Relaxed structures: LuF3

Films of LuF3 with (10-10) faces were cut to different thicknesses. Each has the bulk's composition, and bare surfaces. The in-plane lattice was held at the bulk's, and all atoms relaxed.

LuF3 (P-3m1), relaxed in PBEsol (VASP):
{"group": "P-3m1", "cell": {"a": 3.808, "c": 4.204}, "sites": [["F", "1a", 0, 0, 0], ["F", "2d", "1/3", "2/3", 0.6097], ["Lu", "1b", 0, 0, 0.5]]}

The (10-10) surface of LuF3 (P-3m1), 6.6 Å film, relaxed in PBEsol (VASP):
8
Lattice="3.8076 0 0 0 4.2039 0 0 0 18.4958" pbc="T T F"
F 0 2.209 6.589
F 1.904 4.179 7.251
Lu 1.904 2.061 7.601
F 0 1.418 8.887
F 1.904 2.786 9.609
Lu 0 2.142 10.895
F 0 0.025 11.245
F 1.904 1.995 11.906

The (10-10) surface of LuF3 (P-3m1), 9.9 Å film, relaxed in PBEsol (VASP):
12
Lattice="3.8076 0 0 0 4.2039 0 0 0 21.7933" pbc="T T F"
F 0 2.171 6.495
F 1.904 4.135 7.368
Lu 1.904 2.031 7.592
F 0 1.536 8.769
F 1.904 2.58 9.765
F 0 0 10.897
Lu 0 2.102 10.897
F 1.904 1.624 12.029
F 0 2.668 13.024
Lu 1.904 2.173 14.201
F 1.904 0.069 14.425
F 0 2.033 15.299

The (10-10) surface of LuF3 (P-3m1), 13.2 Å film, relaxed in PBEsol (VASP):
16
Lattice="3.8076 0 0 0 4.2039 0 0 0 25.0907" pbc="T T F"
F 0 2.22 6.554
F 1.904 4.189 7.271
Lu 1.904 2.076 7.592
F 0 1.476 8.843
F 1.904 2.776 9.644
Lu 0 2.19 10.885
F 0 0.066 11.134
F 1.904 1.877 11.883
F 0 2.327 13.208
F 1.904 4.138 13.957
Lu 1.904 2.014 14.206
F 0 1.428 15.447
F 1.904 2.728 16.248
Lu 0 2.128 17.499
F 0 0.015 17.82
F 1.904 1.984 18.537

The (10-10) surface of LuF3 (P-3m1), 16.5 Å film, relaxed in PBEsol (VASP):
20
Lattice="3.8076 0 0 0 4.2039 0 0 0 28.3882" pbc="T T F"
F 0 2.169 6.517
F 1.904 4.132 7.29
Lu 1.904 2.023 7.577
F 0 1.461 8.798
F 1.904 2.677 9.671
Lu 0 2.134 10.871
F 0 0.019 11.029
F 1.904 1.74 11.919
F 0 2.509 13.097
F 1.904 0 14.194
Lu 1.904 2.102 14.194
F 0 1.695 15.291
F 1.904 2.464 16.469
F 0 4.185 17.359
Lu 0 2.07 17.517
F 1.904 1.527 18.717
F 0 2.743 19.591
Lu 1.904 2.181 20.811
F 1.904 0.072 21.098
F 0 2.035 21.872
